Relaxed structures: Bi2Te3

In Bi2Te3, every Bi atom was replaced by Sc, Ga or Sb. Each began in the structure of Bi2Te3, and the atoms and the lattice relaxed within its symmetry.

Ga2Te3 (R-3m), relaxed in PBE+D3(BJ) (VASP):
{"group": "R-3m", "cell": {"a": 4.071, "c": 26.978}, "sites": [["Ga", "6c", 0, 0, 0.3998], ["Te", "3a", 0, 0, 0], ["Te", "6c", 0, 0, 0.2139]]}
